Computed properties of Mg2AuCu (Fm-3m)

Mg2AuCu was built from Mg2AuAg (I4/mmm) by replacing Ag by Cu.

How was it computed?
Structure relaxed by r2SCAN in our DFT code. Relaxed separately: PBEsol (our DFT code).

Computing times, on virtual CPUs of a shared AMD EPYC server
Method | k-points | One run
r2SCAN (our DFT code) | 11×11×11 | 25 s on 1 CPU
PBEsol (our DFT code) | 11×11×11 | 18 s on 1 CPU
r2SCAN-L (VASP) | 11×11×11 | not given
r2SCAN+SOC (our DFT code) | 11×11×11 | 39 s on 1 CPU
HSE06 (our DFT code) | 9×9×9 | 46 s on 4 CPUs
HSEsol+SOC (our DFT code) | 9×9×9 | 1.7 min on 16 CPUs
One run is the wall time to compute the 4-atom cell from scratch, at fixed geometry with those k-points, plus any analysis of its bands, orbitals and charges, which differs between methods.

The plasma energy is the unscreened one, from the bands' slopes on the Fermi surface, which was sampled on a fine grid of its own, and not on the k-mesh. It is not the plasmon's energy, which is shifted by transitions between bands. Among metals that have been measured, Drude fits to optical data mostly come within 10% of such values for simple and noble metals. They are up to about 40% lower for transition metals and their compounds, and lower still for strongly correlated ones. Spin-orbit coupling can matter with Au: in tests on metals with 5d elements, it lowered the plasma energy by 5% typically and 17% at most. The resistivity is only the part that phonons cause in a perfect, ordered crystal, by the Boltzmann equation with harmonic phonons and no thermal expansion. ABINIT's is scaled to our DFT code's PBEsol plasma energy. In tests, half of 74 compounds measured 1.1 to 2 times r2SCAN's value, or 1.2 to 2.1 times PBEsol's, in part from their defects. A quarter measured more, carbides often several times as much, and a few about a third less than was computed. Spin-orbit coupling is left out, and can matter with Au: in tests with Ta, W, Re, Ir and Pt, leaving it out put the resistivity 4 to 36% low.

What does the calculation predict?
Method | Formation energy (eV/atom) | Volume per atom (Å³) | Resistivity from phonons at 300 K (mean over directions), in μΩ cm | Drude plasma energy (mean over directions), in eV
r2SCAN | −0.354 | 16.33 | 5.43 | 8.39
PBEsol | −0.344 | 16.18 | 5.75 | 8.27

It has no band gap in r2SCAN. It has none in HSE06 or HSEsol+SOC either. The force field EAM disagrees on the volume per atom, giving 18.26 Å³.

What is known of its stability?
At 0 K, r2SCAN finds no imaginary vibration in a supercell of 256 atoms.

Where are the atoms?
The crystal is cubic (Fm-3m). Its primitive cell in extended XYZ format, in Å:
4
Lattice="-2.26 2.26 3.1962 2.26 -2.26 3.1962 2.26 2.26 -3.1962" pbc="T T T"
Mg 0 2.26 1.598
Mg 2.26 0 1.598
Cu 0 0 0
Au 0 0 3.196